Relaxed structures from a DFT study of interstitial Si in Al2O3 (R-3c)

They can include metastable forms and reference structures, such as a clean host or a free molecule. Learned potentials proposed many of the starting structures, and made any amorphous part.

A periodic cell (Al32O48Si, charge +4), relaxed in DD-RSH-CAM:
81
Lattice="-4.7595 -8.2436 0 -9.5189 0 0 -4.7595 -2.7479 -8.6638" pbc="T T T"
Al -9.508 -8.265 -8.435
Al -11.919 -4.122 -8.434
Al -7.126 -4.105 -8.435
Al -14.277 -8.244 -8.231
O -8.745 -6.755 -7.655
O -10.997 -5.539 -7.655
O -8.815 -4.196 -7.655
O -8.579 -9.619 -7.583
O -13.557 -4.25 -7.583
O -6.42 -2.621 -7.583
O -13.319 -9.594 -7.539
O -15.925 -8.401 -7.539
O -11.137 -8.321 -7.541
O -13.59 -6.738 -7.539
O -6.261 -5.487 -7.542
O -11.156 -2.68 -7.542
Al -11.959 -6.862 -6.785
Al -7.117 -6.928 -6.785
Al -4.759 -2.75 -6.771
Al -9.48 -2.703 -6.784
Al -9.52 -5.496 -6.651
Al -16.665 -9.635 -6.252
Al -11.881 -9.616 -6.252
Al -14.289 -5.482 -6.252
O -15.004 -9.781 -5.41
O -10.249 -9.751 -5.415
O -12.587 -8.108 -5.409
O -7.864 -8.095 -5.397
O -15.244 -6.849 -5.41
O -12.596 -5.633 -5.398
O -5.472 -4.005 -5.414
O -8.096 -2.764 -5.398
O -12.835 -2.739 -5.414
O -10.244 -6.736 -5.336
O -8.081 -5.511 -5.337
O -10.228 -4.25 -5.338
Al -9.499 -8.342 -4.592
Al -14.279 -8.245 -4.57
Al -11.99 -4.094 -4.591
Al -7.068 -4.059 -4.592
Si -9.518 -5.495 -4.33
Al -11.971 -6.937 -4.072
Al -7.046 -6.9 -4.071
Al -9.538 -2.654 -4.071
Al -4.757 -2.749 -4.093
O -10.941 -8.23 -3.266
O -8.809 -6.745 -3.327
O -10.957 -5.486 -3.327
O -6.441 -5.361 -3.265
O -8.79 -4.256 -3.326
O -3.793 -4.146 -3.253
O -11.173 -2.898 -3.266
O -6.449 -2.887 -3.254
O -4.033 -1.213 -3.252
O -6.202 -8.256 -3.249
O -13.566 -6.989 -3.249
O -8.788 -1.244 -3.249
Al -4.748 -5.513 -2.411
Al -7.157 -1.378 -2.412
Al -2.371 -1.36 -2.411
Al -9.518 -5.498 -2.014
Al -9.558 -8.293 -1.878
Al -14.278 -8.245 -1.892
Al -11.919 -4.065 -1.878
Al -7.079 -4.134 -1.878
O -12.617 -8.374 -1.08
O -7.881 -8.314 -1.12
O -5.48 -6.745 -1.08
O -12.775 -5.507 -1.121
O -5.447 -4.255 -1.124
O -7.9 -2.673 -1.122
O -3.113 -2.593 -1.124
O -10.458 -1.376 -1.081
O -5.719 -1.401 -1.124
O -10.222 -6.798 -1.009
O -8.042 -5.457 -1.008
O -10.293 -4.241 -1.008
Al -4.76 -2.75 -0.43
Al -11.911 -6.889 -0.228
Al -7.117 -6.873 -0.228
Al -9.529 -2.731 -0.229

A periodic cell (Al32O48Si, charge +3, net moment 1 μB), relaxed in DD-RSH-CAM:
81
Lattice="-4.7595 -8.2436 0 -9.5189 0 0 -4.7595 -2.7479 -8.6638" pbc="T T T"
Al -14.285 -8.245 -8.453
Al -11.88 -4.112 -8.453
Al -7.143 -4.097 -8.453
O -13.344 -9.609 -7.598
O -13.558 -6.741 -7.637
O -6.207 -5.479 -7.637
O -13.545 -4.232 -7.637
O -8.793 -4.229 -7.598
O -11.172 -2.615 -7.598
O -8.577 -9.606 -7.526
O -11.175 -8.359 -7.525
O -15.912 -8.316 -7.543
O -8.797 -6.73 -7.526
O -11.004 -5.487 -7.544
O -6.392 -2.648 -7.545
Al -9.515 -8.231 -6.895
Al -11.959 -6.874 -6.79
Al -7.119 -6.797 -6.789
Al -4.712 -2.784 -6.79
Al -9.517 -2.737 -6.777
Al -14.276 -5.483 -6.495
Al -16.611 -9.639 -6.272
Al -11.947 -9.628 -6.272
Al -9.511 -5.429 -6.272
O -10.194 -9.62 -5.501
O -12.615 -8.119 -5.451
O -7.981 -8.129 -5.502
O -10.377 -6.953 -5.502
O -7.868 -5.608 -5.451
O -12.827 -2.729 -5.452
O -14.997 -9.727 -5.439
O -15.133 -6.763 -5.361
O -12.74 -5.589 -5.361
O -5.437 -4.107 -5.36
O -10.243 -3.99 -5.438
O -8.07 -2.739 -5.439
Al -14.256 -8.291 -4.61
Al -11.856 -4.064 -4.609
Al -7.199 -4.099 -4.609
Al -9.517 -8.232 -4.367
Al -11.859 -6.918 -4.104
Al -7.207 -6.86 -4.104
Al -9.516 -2.737 -4.104
Al -4.724 -2.674 -4.105
Al -4.758 -5.484 -3.966
O -13.523 -7.039 -3.375
O -6.482 -5.358 -3.374
O -3.787 -4.054 -3.375
O -6.237 -8.23 -3.319
O -11.16 -5.392 -3.319
O -8.602 -4.106 -3.275
O -11.159 -2.844 -3.275
O -6.394 -2.829 -3.32
O -8.789 -1.259 -3.276
O -10.964 -8.24 -3.234
O -8.799 -6.975 -3.235
O -4.028 -1.237 -3.235
Al -9.528 -5.483 -2.419
Al -7.133 -1.374 -2.419
Al -2.37 -1.355 -2.42
Al -14.268 -8.274 -1.988
Al -11.865 -4.083 -1.988
Al -7.177 -4.096 -1.988
Al -9.516 -8.232 -1.806
Si -4.757 -5.486 -1.506
O -12.634 -8.325 -1.105
O -7.849 -8.346 -1.068
O -5.499 -6.85 -1.068
O -10.254 -6.734 -1.067
O -8.036 -5.488 -1.105
O -12.724 -5.445 -1.067
O -10.238 -4.234 -1.135
O -5.569 -4.162 -1.066
O -7.862 -2.614 -1.135
O -3.121 -2.645 -1.105
O -10.452 -1.364 -1.135
O -5.687 -1.376 -1.068
Al -9.518 -2.737 -0.384
Al -11.912 -6.856 -0.215
Al -7.127 -6.847 -0.215
Al -4.753 -2.751 -0.215

A periodic cell (Al32O48Si, charge +2), relaxed in DD-RSH-CAM:
81
Lattice="-4.7595 -8.2436 0 -9.5189 0 0 -4.7595 -2.7479 -8.6638" pbc="T T T"
Al -14.283 -8.243 -8.458
Al -11.883 -4.113 -8.458
Al -7.141 -4.1 -8.458
O -13.347 -9.614 -7.609
O -13.564 -6.741 -7.636
O -6.203 -5.473 -7.636
O -13.543 -4.237 -7.636
O -8.796 -4.225 -7.609
O -11.167 -2.614 -7.609
O -8.576 -9.609 -7.519
O -11.179 -8.359 -7.519
O -15.899 -8.327 -7.535
O -8.795 -6.728 -7.518
O -11.003 -5.472 -7.534
O -6.407 -2.655 -7.536
Al -9.516 -8.231 -6.901
Al -11.967 -6.863 -6.794
Al -7.104 -6.797 -6.794
Al -4.719 -2.795 -6.795
Al -9.518 -2.738 -6.779
Al -14.276 -5.484 -6.427
Al -16.611 -9.633 -6.283
Al -11.944 -9.632 -6.283
Al -9.515 -5.43 -6.284
O -10.194 -9.612 -5.504
O -12.614 -8.136 -5.484
O -7.989 -8.131 -5.505
O -10.37 -6.958 -5.505
O -7.884 -5.601 -5.484
O -12.813 -2.719 -5.485
O -14.999 -9.732 -5.444
O -15.175 -6.797 -5.399
O -12.691 -5.608 -5.397
O -5.444 -4.053 -5.397
O -10.238 -3.989 -5.443
O -8.073 -2.736 -5.445
Al -14.255 -8.289 -4.635
Al -11.859 -4.062 -4.634
Al -7.198 -4.102 -4.634
Al -9.518 -8.231 -4.37
Al -11.857 -6.921 -4.139
Al -7.209 -6.861 -4.139
Al -9.516 -2.736 -4.098
Al -4.723 -2.67 -4.139
Al -4.757 -5.483 -3.657
O -13.499 -7.116 -3.444
O -6.56 -5.341 -3.441
O -3.733 -3.993 -3.443
O -6.241 -8.221 -3.313
O -11.167 -5.399 -3.313
O -8.616 -4.096 -3.273
O -11.142 -2.836 -3.274
O -6.384 -2.831 -3.314
O -8.791 -1.276 -3.274
O -10.964 -8.244 -3.244
O -8.801 -6.973 -3.246
O -4.025 -1.234 -3.245
Al -9.527 -5.477 -2.425
Al -7.14 -1.377 -2.424
Al -2.365 -1.359 -2.424
Al -14.272 -8.253 -1.99
Al -11.88 -4.096 -1.99
Al -7.157 -4.103 -1.989
Al -9.516 -8.233 -1.817
Si -4.756 -5.486 -1.466
O -12.629 -8.322 -1.11
O -7.853 -8.347 -1.073
O -10.251 -6.737 -1.074
O -8.036 -5.493 -1.111
O -10.236 -4.234 -1.132
O -7.863 -2.614 -1.131
O -3.127 -2.643 -1.11
O -10.452 -1.366 -1.132
O -5.687 -1.372 -1.074
O -5.479 -6.886 -0.971
O -12.702 -5.41 -0.969
O -5.609 -4.162 -0.97
Al -9.518 -2.737 -0.357
Al -7.121 -6.853 -0.216
Al -11.909 -6.849 -0.216
Al -4.762 -2.753 -0.216

A periodic cell (Al32O48Si, charge +1, net moment 1 μB), relaxed in DD-RSH-CAM:
81
Lattice="-4.7595 -8.2436 0 -9.5189 0 0 -4.7595 -2.7479 -8.6638" pbc="T T T"
Al -14.283 -8.262 -8.43
Al -9.526 -8.263 -8.431
Al -11.904 -4.144 -8.43
O -8.588 -9.624 -7.59
O -15.931 -8.395 -7.59
O -11.177 -8.351 -7.587
O -13.535 -6.787 -7.587
O -11.002 -5.53 -7.587
O -11.196 -2.648 -7.591
O -13.373 -9.629 -7.549
O -8.798 -6.789 -7.549
O -13.543 -4.247 -7.549
O -6.138 -5.624 -7.426
O -8.931 -4.272 -7.427
Al -7.144 -4.14 -7.382
O -6.365 -2.525 -7.428
Al -11.905 -6.89 -6.756
Al -7.137 -6.961 -6.724
Al -9.59 -2.74 -6.725
Al -4.709 -2.725 -6.725
Al -16.665 -9.637 -6.341
Al -11.882 -9.591 -6.226
Al -14.256 -5.558 -6.225
Al -9.576 -5.517 -6.227
O -15.042 -9.76 -5.405
O -10.25 -9.728 -5.39
O -7.853 -8.174 -5.404
O -12.622 -8.139 -5.417
O -15.191 -6.903 -5.389
O -10.466 -6.886 -5.417
O -12.626 -5.645 -5.417
O -7.845 -5.583 -5.449
O -10.275 -4.037 -5.391
O -5.55 -4.03 -5.448
O -8.042 -2.814 -5.447
O -12.821 -2.739 -5.404
Al -14.248 -8.253 -4.598
Al -9.553 -8.237 -4.596
Al -11.913 -4.178 -4.594
Al -7.146 -4.141 -4.467
Al -11.906 -6.89 -4.082
Al -7.13 -6.832 -4.113
Al -9.485 -2.81 -4.113
Al -4.823 -2.781 -4.114
O -6.165 -8.203 -3.357
O -11.154 -2.956 -3.355
O -4.116 -1.261 -3.356
O -8.809 -6.964 -3.32
O -3.868 -4.169 -3.321
Al -2.385 -1.392 -3.256
O -8.761 -1.288 -3.321
O -10.988 -8.251 -3.243
O -13.543 -7.003 -3.243
O -11.185 -5.415 -3.244
O -6.421 -5.393 -3.239
O -8.592 -4.142 -3.238
O -6.422 -2.887 -3.238
Al -9.524 -5.51 -2.403
Al -4.77 -5.517 -2.404
Al -7.142 -1.397 -2.403
Al -14.229 -8.248 -1.957
Al -9.567 -8.224 -1.959
Al -11.917 -4.199 -1.959
Al -7.146 -4.142 -1.868
O -7.966 -8.143 -1.169
O -3.271 -2.855 -1.171
O -10.201 -1.431 -1.169
O -12.599 -8.379 -1.1
O -5.503 -6.806 -1.08
O -10.268 -6.749 -1.101
O -12.847 -5.543 -1.101
O -8.089 -5.487 -1.071
O -5.509 -4.288 -1.071
O -10.273 -4.234 -1.079
O -7.839 -2.653 -1.071
O -5.661 -1.388 -1.08
Si -2.387 -1.396 -0.919
Al -11.904 -6.889 -0.283
Al -7.157 -6.846 -0.208
Al -9.482 -2.779 -0.208
Al -4.797 -2.8 -0.207

A periodic cell (Al32O48Si), relaxed in DD-RSH-CAM:
81
Lattice="-4.7595 -8.2436 0 -9.5189 0 0 -4.7595 -2.7479 -8.6638" pbc="T T T"
Al -14.276 -8.296 -8.445
Al -9.537 -8.24 -8.373
Al -11.878 -4.071 -8.445
Al -7.216 -4.108 -8.444
O -13.345 -9.668 -7.593
O -8.586 -9.56 -7.555
O -11.155 -8.403 -7.554
O -15.931 -8.323 -7.573
O -13.382 -7.076 -7.574
O -8.87 -6.755 -7.555
Si -14.296 -5.492 -7.572
O -11.025 -5.492 -7.574
O -6.606 -5.491 -7.572
O -8.868 -4.226 -7.592
O -13.382 -3.907 -7.574
O -6.413 -2.658 -7.574
O -11.155 -2.578 -7.593
Al -9.537 -2.744 -6.774
Al -11.879 -6.912 -6.703
Al -7.216 -6.876 -6.702
Al -4.756 -2.688 -6.703
Al -16.67 -9.608 -6.257
Al -11.915 -9.623 -6.257
Al -9.545 -5.489 -6.257
O -15.02 -9.738 -5.416
O -10.258 -9.709 -5.413
O -7.906 -8.133 -5.413
O -10.447 -6.882 -5.413
Al -14.296 -5.492 -5.402
O -10.259 -3.997 -5.416
O -8.091 -2.744 -5.416
O -12.627 -8.166 -5.337
O -15.295 -6.949 -5.258
O -12.535 -5.63 -5.258
O -7.926 -5.603 -5.337
O -5.539 -3.899 -5.259
O -12.817 -2.71 -5.336
Al -9.537 -8.241 -4.578
Al -14.305 -8.297 -4.544
Al -11.863 -4.098 -4.544
Al -7.201 -4.083 -4.544
Al -9.536 -2.744 -4.162
Al -11.883 -6.882 -4.055
Al -7.188 -6.887 -4.055
Al -4.78 -2.707 -4.055
O -10.971 -8.239 -3.242
O -6.258 -8.239 -3.242
O -13.587 -6.954 -3.247
O -8.819 -6.997 -3.242
O -11.176 -5.4 -3.242
O -6.399 -5.373 -3.247
O -8.623 -4.09 -3.237
O -3.863 -4.146 -3.247
O -11.158 -2.861 -3.237
O -6.416 -2.835 -3.241
O -8.828 -1.279 -3.238
O -4.06 -1.238 -3.242
Al -9.539 -5.53 -2.429
Al -7.123 -1.355 -2.429
Al -2.428 -1.349 -2.429
Al -4.777 -5.492 -2.322
Al -14.305 -8.184 -1.94
Al -9.536 -8.24 -1.906
Al -11.961 -4.154 -1.94
Al -7.103 -4.139 -1.94
O -10.298 -4.339 -1.225
O -7.777 -2.608 -1.226
O -10.535 -1.288 -1.225
O -12.626 -8.317 -1.147
O -7.904 -8.35 -1.07
O -10.259 -6.774 -1.071
O -5.501 -6.744 -1.068
O -12.851 -5.494 -1.067
O -8.057 -5.527 -1.147
O -5.498 -4.242 -1.067
Al -9.537 -2.745 -1.083
O -3.167 -2.636 -1.147
O -5.687 -1.356 -1.071
Al -11.915 -6.858 -0.226
Al -7.15 -6.872 -0.226
Al -4.785 -2.747 -0.226

A periodic cell (Al32O48Si, charge -1, net moment 1 μB), relaxed in DD-RSH-CAM:
81
Lattice="-4.7595 -8.2436 0 -9.5189 0 0 -4.7595 -2.7479 -8.6638" pbc="T T T"
Al -14.298 -8.262 -8.419
Al -9.519 -8.275 -8.419
Al -11.898 -4.13 -8.419
O -8.592 -9.626 -7.551
O -15.932 -8.388 -7.55
O -11.177 -8.353 -7.582
O -13.538 -6.786 -7.582
O -11 -5.526 -7.582
Al -7.145 -4.141 -7.64
O -11.191 -2.65 -7.551
O -13.354 -9.609 -7.538
O -8.825 -6.783 -7.538
O -13.536 -4.273 -7.538
O -6.157 -5.598 -7.447
O -8.901 -4.268 -7.446
O -6.379 -2.556 -7.447
Al -11.905 -6.889 -6.744
Al -7.151 -6.939 -6.728
Al -9.565 -2.738 -6.729
Al -4.72 -2.747 -6.729
Al -11.898 -9.609 -6.229
Al -14.264 -5.537 -6.229
Al -9.554 -5.524 -6.229
Al -16.665 -9.638 -6.109
O -14.884 -9.755 -5.453
O -7.935 -8.039 -5.454
O -12.897 -2.877 -5.453
O -10.265 -9.732 -5.418
O -12.61 -8.132 -5.415
O -15.185 -6.89 -5.418
O -10.477 -6.88 -5.415
O -12.628 -5.659 -5.415
O -7.859 -5.575 -5.422
O -10.265 -4.05 -5.419
O -5.549 -4.045 -5.423
O -8.029 -2.808 -5.422
Al -14.241 -8.235 -4.593
Al -9.571 -8.241 -4.593
Al -11.902 -4.194 -4.593
Al -7.145 -4.142 -4.505
Al -11.905 -6.889 -4.077
Al -7.144 -6.829 -4.116
Al -9.474 -2.799 -4.116
Al -4.819 -2.796 -4.116
O -6.104 -8.12 -3.359
O -11.112 -3.053 -3.358
Al -2.386 -1.393 -3.384
O -4.22 -1.25 -3.359
O -8.826 -6.952 -3.309
O -3.869 -4.192 -3.31
O -8.739 -1.278 -3.31
O -11.016 -8.236 -3.234
O -13.515 -6.983 -3.234
O -11.182 -5.446 -3.234
O -6.423 -5.389 -3.235
O -8.588 -4.143 -3.236
O -6.425 -2.891 -3.235
Al -9.529 -5.508 -2.388
Al -4.769 -5.523 -2.388
Al -7.136 -1.393 -2.387
Al -14.226 -8.247 -1.959
Al -9.569 -8.221 -1.959
Al -11.92 -4.201 -1.959
Al -7.146 -4.142 -1.894
Si -2.385 -1.394 -1.166
O -12.576 -8.367 -1.073
O -8.05 -8.049 -1.112
O -5.501 -6.799 -1.068
O -10.29 -6.734 -1.074
O -12.847 -5.57 -1.073
O -8.094 -5.459 -1.064
O -5.531 -4.307 -1.065
O -10.267 -4.239 -1.067
O -3.31 -2.974 -1.112
O -7.812 -2.663 -1.065
O -10.076 -1.405 -1.113
O -5.667 -1.39 -1.067
Al -11.904 -6.89 -0.192
Al -7.168 -6.834 -0.218
Al -9.465 -2.776 -0.218
Al -4.803 -2.816 -0.218

A periodic cell (Al32O48Si, charge -2), relaxed in DD-RSH-CAM:
81
Lattice="-4.7595 -8.2436 0 -9.5189 0 0 -4.7595 -2.7479 -8.6638" pbc="T T T"
Al -7.173 -4.098 -8.461
Al -14.268 -8.179 -8.442
Al -9.543 -8.165 -8.439
Al -11.964 -4.032 -8.1
O -8.654 -9.522 -7.765
O -15.761 -10.685 -7.732
O -13.803 -4.178 -7.726
O -13.351 -9.559 -7.589
O -11.198 -8.32 -7.599
O -15.895 -8.193 -7.6
O -13.551 -6.705 -7.555
O -8.781 -6.708 -7.589
O -10.931 -5.555 -7.612
O -6.275 -5.465 -7.61
O -8.799 -4.2 -7.587
O -6.492 -2.59 -7.61
Al -4.863 -2.554 -6.849
Al -11.906 -6.88 -6.706
Al -7.151 -6.746 -6.738
Al -9.472 -2.714 -6.729
Al -16.37 -9.28 -6.293
Al -9.477 -5.499 -6.292
O -12.058 -3.994 -6.337
Al -11.951 -9.586 -6.245
Al -14.287 -5.432 -6.246
O -10.359 -9.609 -5.475
O -14.802 -9.643 -5.434
O -12.618 -8.167 -5.372
O -7.867 -7.983 -5.441
O -15.201 -6.853 -5.405
O -10.441 -6.843 -5.408
O -7.868 -5.581 -5.419
Si -12.639 -2.69 -5.432
O -8.02 -2.726 -5.405
O -12.717 -5.855 -5.265
O -5.608 -4.111 -5.336
O -9.991 -4.048 -5.302
Al -11.65 -4.487 -4.702
Al -9.515 -8.278 -4.598
Al -14.249 -8.197 -4.527
Al -7.2 -4.124 -4.548
Al -7.15 -6.851 -4.095
Al -11.928 -6.985 -4.035
Al -4.811 -2.96 -3.995
Al -9.506 -2.722 -4.029
O -6.229 -8.248 -3.283
O -8.8 -6.975 -3.254
O -4.047 -1.255 -3.275
O -10.982 -8.264 -3.207
O -13.567 -7.033 -3.179
O -11.162 -5.435 -3.249
O -6.451 -5.409 -3.199
O -8.582 -4.125 -3.207
O -6.443 -2.874 -3.197
O -8.774 -1.255 -3.19
O -11.033 -2.846 -3.053
O -3.944 -4.191 -3.03
Al -9.522 -5.498 -2.39
Al -2.388 -1.38 -2.442
Al -4.808 -5.55 -2.348
Al -7.141 -1.389 -2.277
Al -11.944 -4.087 -1.953
Al -14.286 -8.26 -1.896
Al -9.536 -8.236 -1.935
Al -7.164 -4.11 -1.898
O -12.635 -8.358 -1.053
O -7.899 -8.324 -1.096
O -5.54 -6.761 -1.109
O -10.253 -6.708 -1.128
O -12.809 -5.477 -1.084
O -8.081 -5.48 -1.068
O -10.251 -4.229 -1.067
O -7.894 -2.645 -1.064
O -3.147 -2.599 -1.078
O -5.669 -1.367 -1.099
O -10.508 -1.324 -1.091
O -5.535 -4.242 -1.033
Al -11.925 -6.851 -0.277
Al -9.56 -2.702 -0.272
Al -4.805 -2.715 -0.259
Al -7.167 -6.847 -0.238

A periodic cell (Al32O48Si, charge -3, net moment 1 μB), relaxed in DD-RSH-CAM:
81
Lattice="-4.7595 -8.2436 0 -9.5189 0 0 -4.7595 -2.7479 -8.6638" pbc="T T T"
Al -14.274 -8.273 -8.419
Al -9.489 -8.259 -8.401
Al -11.891 -4.134 -8.383
Al -6.971 -4.056 -8.055
O -11.229 -10.555 -7.861
O -6.167 -5.73 -7.681
O -15.941 -8.406 -7.588
O -11.143 -8.253 -7.609
O -13.471 -6.814 -7.587
O -8.783 -6.764 -7.6
O -10.94 -5.485 -7.571
O -13.539 -4.272 -7.577
O -11.178 -2.648 -7.559
O -13.461 -9.581 -7.512
O -8.587 -9.645 -7.531
O -8.764 -4.209 -7.52
Al -11.831 -6.89 -6.725
Al -7.16 -6.949 -6.723
Al -9.563 -2.706 -6.701
Al -4.782 -2.839 -6.562
Al -11.903 -9.595 -6.4
Al -14.186 -5.737 -6.353
O -6.359 -3.801 -6.371
Al -9.583 -5.526 -6.285
Al -16.674 -9.626 -6.236
O -15.247 -7.128 -5.478
O -8.004 -5.738 -5.472
O -15.064 -9.748 -5.359
O -10.27 -9.699 -5.414
O -12.61 -8.151 -5.414
O -7.896 -8.174 -5.412
O -10.407 -6.922 -5.428
O -12.439 -5.681 -5.439
O -10.242 -4.023 -5.393
O -12.726 -2.727 -5.407
O -8.211 -2.601 -5.384
Al -7.448 -4.119 -4.957
Al -9.497 -8.236 -4.575
Si -5.364 -4.611 -4.637
Al -14.258 -8.294 -4.55
Al -11.917 -4.11 -4.528
Al -11.858 -6.869 -4.099
Al -7.096 -6.836 -4.025
Al -9.544 -2.702 -4.043
Al -4.836 -2.61 -3.876
O -8.82 -6.961 -3.275
O -11.112 -5.391 -3.253
O -8.583 -4.101 -3.286
O -6.175 -8.27 -3.204
O -10.963 -8.219 -3.216
O -13.479 -7.022 -3.231
O -11.098 -2.807 -3.161
O -8.782 -1.245 -3.191
O -4.009 -1.197 -3.208
O -3.616 -4.031 -3.068
O -6.377 -2.673 -2.96
O -6.571 -5.742 -2.708
Al -9.493 -5.475 -2.412
Al -4.718 -5.496 -2.394
Al -7.15 -1.288 -2.311
Al -2.364 -1.343 -2.276
Al -7.089 -4.091 -2.005
Al -14.254 -8.237 -1.904
Al -9.517 -8.2 -1.919
Al -11.845 -4.081 -1.84
O -7.878 -8.255 -1.192
O -10.262 -6.752 -1.073
O -10.21 -4.237 -1.095
O -5.433 -4.21 -1.062
O -12.604 -8.353 -1.047
O -5.296 -6.758 -1.034
O -12.752 -5.486 -1.029
O -8.147 -5.439 -1.021
O -7.87 -2.629 -1.026
O -3.072 -2.58 -1.031
O -10.415 -1.338 -1.001
O -5.642 -1.297 -0.978
Al -7.058 -6.795 -0.519
Al -9.508 -2.755 -0.254
Al -11.894 -6.871 -0.194
Al -4.697 -2.715 -0.24

A periodic cell (Al32O48Si, charge -4), relaxed in HSE06:
81
Lattice="-4.7595 -8.2436 0 -9.5189 0 0 -4.7595 -2.7479 -8.6638" pbc="T T T"
Al -14.274 -8.264 -8.358
Al -9.524 -8.29 -8.37
Al -11.88 -4.14 -8.369
Al -7.051 -3.868 -8.292
O -11.513 -10.338 -8.14
O -15.977 -8.407 -7.577
O -8.782 -6.759 -7.61
O -6.164 -5.71 -7.641
O -10.935 -5.475 -7.553
O -8.604 -9.678 -7.509
O -11.06 -8.169 -7.482
O -13.478 -6.786 -7.542
O -13.493 -4.278 -7.533
O -8.772 -4.177 -7.518
O -11.183 -2.656 -7.539
O -13.601 -9.508 -7.35
Al -7.16 -6.929 -6.757
Al -11.849 -6.859 -6.676
O -6.312 -3.584 -6.664
Al -9.577 -2.705 -6.655
Al -11.891 -9.574 -6.54
Al -4.672 -2.921 -6.43
Al -14.243 -5.695 -6.32
Al -9.584 -5.516 -6.266
Al -16.659 -9.616 -6.219
O -15.243 -7.152 -5.485
O -7.985 -5.726 -5.501
O -10.267 -9.73 -5.419
O -7.904 -8.166 -5.401
O -12.589 -8.142 -5.39
O -10.394 -6.887 -5.367
O -12.441 -5.648 -5.396
O -10.233 -4.039 -5.362
O -12.681 -2.739 -5.369
O -8.177 -2.636 -5.378
O -15.079 -9.779 -5.296
Al -7.24 -4.106 -5.265
Al -14.233 -8.318 -4.561
Al -9.525 -8.277 -4.588
Si -5.349 -4.742 -4.464
Al -11.879 -4.108 -4.463
Al -11.848 -6.88 -4.085
Al -7.133 -6.848 -4.081
Al -9.461 -2.769 -4.021
Al -4.859 -2.683 -3.841
O -8.865 -6.987 -3.282
O -4.025 -1.238 -3.258
O -10.978 -8.257 -3.208
O -6.172 -8.285 -3.215
O -13.431 -7.073 -3.211
O -11.126 -5.399 -3.204
O -8.619 -4.127 -3.177
O -8.765 -1.274 -3.181
O -11.029 -2.814 -3.133
O -3.549 -3.918 -3.007
O -6.397 -2.691 -2.957
O -6.741 -5.897 -2.612
Al -9.507 -5.489 -2.371
Al -4.643 -5.47 -2.405
Al -2.372 -1.384 -2.376
Al -7.16 -1.318 -2.292
Al -9.563 -8.225 -1.954
Al -7.129 -4.107 -2.033
Al -14.215 -8.254 -1.925
Al -11.816 -4.063 -1.782
O -7.915 -8.339 -1.302
O -10.269 -6.775 -1.061
O -5.208 -6.752 -1.081
O -5.457 -4.229 -1.07
O -12.591 -8.365 -1.027
Al -7.032 -6.782 -0.996
O -12.732 -5.47 -1.017
O -10.22 -4.235 -1.025
O -7.877 -2.627 -1.002
O -3.05 -2.547 -0.99
O -10.404 -1.309 -0.987
O -5.637 -1.32 -0.978
O -8.185 -5.423 -0.947
Al -11.902 -6.878 -0.179
Al -9.515 -2.74 -0.199
Al -4.703 -2.739 -0.224

A periodic cell (Al32O48Si, charge +4), relaxed in HSE06:
81
Lattice="-4.7595 -8.2436 0 -9.5189 0 0 -4.7595 -2.7479 -8.6638" pbc="T T T"
Al -11.9 -9.617 -8.504
Al -14.334 -8.25 -8.378
Al -9.5 -8.193 -8.378
Al -7.107 -4.164 -8.378
Al -11.899 -4.121 -8.393
O -8.646 -9.632 -7.623
O -15.969 -8.375 -7.622
O -13.515 -6.788 -7.622
O -8.791 -6.713 -7.622
O -10.966 -5.496 -7.581
O -6.182 -5.517 -7.622
O -13.558 -4.243 -7.581
O -8.783 -4.185 -7.622
O -11.177 -2.622 -7.581
O -13.384 -9.572 -7.498
O -11.121 -8.354 -7.497
O -6.438 -2.679 -7.498
Al -7.141 -6.868 -6.929
Al -11.89 -6.847 -6.723
Al -4.748 -2.766 -6.724
Al -9.544 -2.748 -6.723
Al -16.669 -9.638 -6.271
Al -14.256 -5.493 -6.271
Al -9.534 -5.475 -6.271
Al -11.9 -9.616 -6.066
O -7.92 -8.132 -5.498
O -15.176 -6.913 -5.497
O -7.843 -5.563 -5.498
O -10.249 -9.772 -5.373
O -15.044 -9.697 -5.373
O -12.591 -8.11 -5.373
O -10.395 -6.853 -5.373
O -12.622 -5.619 -5.414
O -5.498 -4.057 -5.373
O -10.241 -3.999 -5.414
O -12.834 -2.745 -5.414
O -8.099 -2.725 -5.373
Al -9.541 -8.293 -4.617
Al -14.226 -8.235 -4.616
Al -11.9 -4.12 -4.601
Al -7.173 -4.078 -4.617
Al -7.142 -6.869 -4.492
Al -11.894 -6.853 -4.083
Al -4.75 -2.76 -4.084
Al -9.536 -2.75 -4.083
O -10.94 -8.22 -3.245
O -6.405 -8.112 -3.184
O -13.584 -7 -3.232
O -8.586 -6.883 -3.183
O -6.431 -5.606 -3.183
O -11.192 -5.378 -3.245
O -8.564 -4.14 -3.232
O -3.825 -4.105 -3.245
O -11.165 -2.878 -3.245
O -6.411 -2.903 -3.245
O -8.831 -1.238 -3.245
O -4.034 -1.221 -3.232
Al -4.67 -5.462 -2.426
Al -9.594 -5.433 -2.426
Al -2.398 -1.466 -2.425
Al -7.14 -1.373 -2.411
Si -7.139 -6.868 -2.165
Al -14.206 -8.304 -1.905
Al -9.61 -8.275 -1.905
Al -11.899 -4.12 -1.92
Al -7.123 -4.027 -1.906
O -12.607 -8.36 -1.086
O -7.85 -8.13 -1.149
O -5.692 -6.853 -1.149
O -10.215 -6.737 -1.1
O -7.875 -5.624 -1.148
O -12.859 -5.517 -1.086
O -10.209 -4.255 -1.086
O -5.487 -4.272 -1.099
O -7.875 -2.615 -1.086
O -3.11 -2.59 -1.086
O -10.476 -1.354 -1.1
O -5.696 -1.389 -1.086
Al -11.906 -6.884 -0.248
Al -9.504 -2.744 -0.248
Al -4.771 -2.734 -0.248
